Computed properties of LaTiPt2Ga (I-4m2)

LaTiPt2Ga was derived from LaTiIr2Ga (I-4m2) by replacing Ir by Pt.

We optimised the atoms and lattice with plane-wave r2SCAN in our DFT code, keeping the symmetry. For comparison we relaxed it with the hybrid HSE06 (our DFT code).

Computing times, on virtual CPUs of a shared AMD EPYC server
Method | k-points | One run
r2SCAN (our DFT code) | 9×9×9 | 55 s on 1 CPU
MS-PBEl (VASP) | 9×9×9 | not given
r2SCAN+SOC (our DFT code) | 9×9×9 | 92 s on 1 CPU
HSE06 (our DFT code) | 7×7×7 | 47 s on 4 CPUs
HISS (our DFT code) | 7×7×7 | 58 s on 4 CPUs
PBEsol+DMFT (w2dynamics) | 10×10×10 | not given
One run is the wall time to compute the 5-atom cell from scratch, at fixed geometry with those k-points, plus any analysis of its bands, orbitals and charges, which differs between methods. DMFT's k-points and times are for primitive cells, which can have fewer atoms, and one run covers its bands and all the iterations of its loop.

The plasma energy is the unscreened one, from the bands' slopes on the Fermi surface, which was sampled on a fine grid of its own, and not on the k-mesh. It is not the plasmon's energy, which is shifted by transitions between bands. Among metals that have been measured, Drude fits to optical data mostly come within 10% of such values for simple and noble metals. They are up to about 40% lower for transition metals and their compounds, and lower still for strongly correlated ones. The mean over directions is a root mean square, and can be far from the value in any one direction: here the values in the basal plane and along c differ by a factor of up to 2.2. Spin-orbit coupling can matter with Pt: in tests on metals with 5d elements, it lowered the plasma energy by 5% typically and 17% at most. The resistivity is only the part that phonons cause in a perfect, ordered crystal, by the Boltzmann equation with harmonic phonons and no thermal expansion. In tests, half of 74 compounds measured 1.1 to 2 times r2SCAN's value, or 1.2 to 2.1 times PBEsol's, in part from their defects. A quarter measured more, carbides often several times as much, and a few about a third less than was computed. Spin-orbit coupling is left out, and can matter with Pt: in tests with Ta, W, Re, Ir and Pt, leaving it out put the resistivity 4 to 36% low. With a mean free path under about 3 nm a real metal's resistivity begins to saturate. That is left out, and may be why PBEsol puts titanium's and vanadium's about 25% high. Vanadium's is 60% high in r2SCAN, which makes its coupling too strong. The mean over directions is the inverse of the mean conductivity, and is near a polycrystal's value. HSE06 tends to make a metal's bands too wide and its moments too large, so a GGA is often nearer to measurement.

The crystal is tetragonal (I-4m2). Its primitive cell in POSCAR format:
LaTiPt2Ga
1.0
-4.1222 0 0
0 4.1222 0
2.0611 -2.0611 -5.8741
Ti Ga La Pt
1 1 1 2
Direct
0.25 0.75 0.5
0.75 0.25 0.5
0 0 0
0.6151 0.6151 0.2302
0.3849 0.3849 0.7698

Method | Formation energy (eV/atom) | Volume per atom (Å³) | Resistivity from phonons at 300 K (mean over directions), in μΩ cm | Drude plasma energy (mean over directions), in eV
r2SCAN | −1.050 | 19.96 | 65.1 | 3.11
HSE06 | −1.062 | 19.91 | n/a | n/a

It has no band gap in r2SCAN. It has none in HSE06 or HISS either. Dynamical mean-field theory (PBEsol+DMFT in w2dynamics; U = 3.7 eV and J = 0.57 eV on Ti d; no 4f states) describes the paramagnet at 600 K. Such results depend on U and J. The paramagnet is a Fermi liquid. It has a mass enhancement of 1.1 and no large unscreened d moment.

At 0 K, r2SCAN finds no imaginary vibration in a supercell of 320 atoms.